Computed properties of YPd5Sn (P4/mmm)

The starting structure is a calculated one from the Alexandria database (agm005802047).

r2SCAN: meta-GGA DFT (our DFT code), gave the structure
PBEsol: plane-wave DFT (our DFT code), relaxed for itself
PET-OMAD-S: machine-learned potential, relaxed for itself
HSE06: hybrid DFT (our DFT code), relaxed for itself

Computing times, on virtual CPUs of a shared AMD EPYC server
Method | k-points | One run
r2SCAN (our DFT code) | 9×9×5 | 34 s on 1 CPU
r2SCAN (VASP) | 9×9×5 | not given
PBEsol (our DFT code) | 9×9×5 | 30 s on 1 CPU
rMS-RPBEl (VASP) | 9×9×5 | not given
r2SCAN+D3(BJ) (our DFT code) | 9×9×5 | 22 s on 1 CPU
HSE06 (our DFT code) | 9×9×5 | 42 s on 8 CPUs
PET-OMAD-S | n/a | under 1 s on 1 CPU
One run is the wall time to compute the 7-atom cell from scratch, at fixed geometry with those k-points, plus any analysis of its bands, orbitals and charges, which differs between methods.

HSE06 tends to make a metal's bands too wide and its moments too large, so a GGA is often nearer to measurement. The density of states is a broadened average over interpolated bands, and can be 20% or more from the value at the Fermi level itself. The k-mesh alone can make changes of about 3% in the density of states, so its trend here is hardly resolved.

Property | r2SCAN | PBEsol | PET-OMAD-S | HSE06
Formation energy (eV/atom) | −0.724 | −0.697 | −0.688 | −0.908
Bulk modulus (GPa) | n/a | 143 | 135 | 131
Density of states within 0.4 eV of E_F (states/eV per atom) | 0.20 | 0.22 | n/a | 0.17
Shear modulus (GPa) | n/a | 52 | 48 | 48

At 0 K, PBEsol finds no imaginary vibration at the zone centre.

data_YPd5Sn
_symmetry_space_group_name_H-M 'P4/mmm'
_symmetry_Int_Tables_number 123
_cell_length_a 4.099
_cell_length_b 4.099
_cell_length_c 7.49
_cell_angle_alpha 90
_cell_angle_beta 90
_cell_angle_gamma 90
loop_
_atom_site_label
_atom_site_fract_x
_atom_site_fract_y
_atom_site_fract_z
Y1 0 0 0
Pd1 0.5 0.5 0
Pd2 0 0.5 0.2749
Sn1 0.5 0.5 0.5